Relaxed structures: ZnO

Films of ZnO with (110) faces were cut to different thicknesses. Each has the bulk's composition, and bare surfaces. The in-plane lattice was held at the bulk's, and all atoms relaxed.

The (110) surface of ZnO (I4/m), 5.8 Å film, relaxed in HSE06 (VASP):
8
Lattice="3.3707 0 0 -1.6854 5.8255 0 0 0 16.8129" pbc="T T F"
O 1.685 3.419 6.535
Zn 0 2.59 6.745
Zn 1.685 4.848 7.816
O 0 1.029 7.881
O 0 4.796 8.932
Zn 1.685 0.978 8.997
Zn 0 3.235 10.068
O 1.685 2.407 10.278

The (110) surface of ZnO (I4/m), 5.8 Å film, relaxed in PBEsol (VASP):
8
Lattice="3.3416 0 0 -1.6708 5.8082 0 0 0 16.8129" pbc="T T F"
O 1.671 3.423 6.51
Zn 0 2.596 6.783
Zn 1.671 4.833 7.798
O 0 1.022 7.885
O 0 4.786 8.928
Zn 1.671 0.975 9.015
Zn 0 3.212 10.03
O 1.671 2.386 10.303

The (110) surface of ZnO (I4/m), 5.8 Å film, relaxed in r2SCAN (VASP):
8
Lattice="3.3462 0 0 -1.6731 5.8092 0 0 0 16.8129" pbc="T T F"
O 1.673 3.419 6.524
Zn 0 2.588 6.76
Zn 1.673 4.834 7.809
O 0 1.024 7.877
O 0 4.785 8.936
Zn 1.673 0.976 9.004
Zn 0 3.221 10.053
O 1.673 2.39 10.288

The (110) surface of ZnO (I4/m), 11.6 Å film, relaxed in HSE06 (VASP):
16
Lattice="3.3707 0 0 -1.6854 5.8255 0 0 0 22.621" pbc="T T F"
O 1.685 3.39 6.535
Zn 0 2.567 6.743
Zn 1.685 4.813 7.818
O 0 0.994 7.857
O 0 4.779 8.93
Zn 1.685 0.977 8.956
O 1.685 2.325 10.315
Zn 0 3.423 10.28
Zn 1.685 2.402 12.341
O 0 3.5 12.306
O 1.685 1.047 13.691
Zn 0 4.848 13.665
Zn 0 1.013 14.803
O 1.685 4.832 14.764
Zn 1.685 3.259 15.878
O 0 2.436 16.086

The (110) surface of ZnO (I4/m), 11.6 Å film, relaxed in PBEsol (VASP):
16
Lattice="3.3416 0 0 -1.6708 5.8082 0 0 0 22.621" pbc="T T F"
O 1.671 3.403 6.517
Zn 0 2.58 6.782
Zn 1.671 4.804 7.81
O 0 0.995 7.863
O 0 4.778 8.934
Zn 1.671 0.988 8.972
O 1.671 2.323 10.327
Zn 0 3.428 10.275
Zn 1.671 2.38 12.346
O 0 3.486 12.294
Zn 0 4.821 13.649
O 1.671 1.03 13.687
Zn 0 1.004 14.811
O 1.671 4.814 14.758
Zn 1.671 3.228 15.839
O 0 2.405 16.104

The (110) surface of ZnO (I4/m), 11.6 Å film, relaxed in r2SCAN (VASP):
16
Lattice="3.3462 0 0 -1.6731 5.8092 0 0 0 22.621" pbc="T T F"
O 1.673 3.405 6.533
Zn 0 2.582 6.779
Zn 1.673 4.819 7.812
O 0 1.004 7.869
O 0 4.776 8.935
Zn 1.673 0.982 8.978
O 1.673 2.321 10.327
Zn 0 3.423 10.272
Zn 1.673 2.387 12.348
O 0 3.488 12.294
Zn 0 4.828 13.643
O 1.673 1.033 13.686
Zn 0 0.99 14.809
O 1.673 4.806 14.752
Zn 1.673 3.227 15.842
O 0 2.404 16.088

The (110) surface of ZnO (I4/m), 17.4 Å film, relaxed in HSE06 (VASP):
24
Lattice="3.3707 0 0 -1.6854 5.8255 0 0 0 28.4291" pbc="T T F"
O 1.685 3.399 6.527
Zn 0 2.575 6.726
O 0 1.001 7.839
Zn 1.685 4.818 7.816
Zn 1.685 0.991 8.936
O 0 4.79 8.928
O 1.685 2.335 10.299
Zn 0 3.432 10.276
Zn 1.685 2.381 12.325
O 0 3.476 12.304
O 1.685 1.011 13.659
Zn 0 4.808 13.676
Zn 0 1.017 14.753
O 1.685 4.814 14.77
O 0 2.35 16.125
Zn 1.685 3.444 16.104
O 1.685 3.491 18.13
Zn 0 2.394 18.153
O 0 1.036 19.501
Zn 1.685 4.834 19.493
Zn 1.685 1.008 20.613
O 0 4.825 20.59
Zn 0 3.251 21.703
O 1.685 2.426 21.902

The (110) surface of ZnO (I4/m), 17.4 Å film, relaxed in PBEsol (VASP):
24
Lattice="3.3416 0 0 -1.6708 5.8082 0 0 0 28.4291" pbc="T T F"
O 1.671 3.402 6.515
Zn 0 2.58 6.781
Zn 1.671 4.802 7.809
O 0 0.992 7.857
O 0 4.778 8.934
Zn 1.671 0.988 8.964
O 1.671 2.324 10.317
Zn 0 3.428 10.274
Zn 1.671 2.366 12.337
O 0 3.468 12.296
O 1.671 1.003 13.663
Zn 0 4.79 13.662
Zn 0 1.018 14.767
O 1.671 4.805 14.766
O 0 2.34 16.133
Zn 1.671 3.443 16.092
O 1.671 3.484 18.112
Zn 0 2.38 18.155
O 0 1.03 19.495
Zn 1.671 4.821 19.465
Zn 1.671 1.006 20.62
O 0 4.816 20.572
Zn 0 3.228 21.648
O 1.671 2.406 21.914

The (110) surface of ZnO (I4/m), 17.4 Å film, relaxed in r2SCAN (VASP):
24
Lattice="3.3462 0 0 -1.6731 5.8092 0 0 0 28.4291" pbc="T T F"
O 1.673 3.413 6.529
Zn 0 2.588 6.765
Zn 1.673 4.821 7.815
O 0 1.008 7.855
O 0 4.785 8.94
Zn 1.673 0.995 8.962
O 1.673 2.331 10.317
Zn 0 3.438 10.288
Zn 1.673 2.364 12.335
O 0 3.466 12.308
O 1.673 1.002 13.66
Zn 0 4.788 13.673
Zn 0 1.021 14.756
O 1.673 4.808 14.769
O 0 2.344 16.121
Zn 1.673 3.445 16.094
Zn 0 2.372 18.141
O 1.673 3.478 18.112
O 0 1.024 19.489
Zn 1.673 4.814 19.467
Zn 1.673 0.988 20.614
O 0 4.801 20.574
Zn 0 3.221 21.664
O 1.673 2.396 21.9
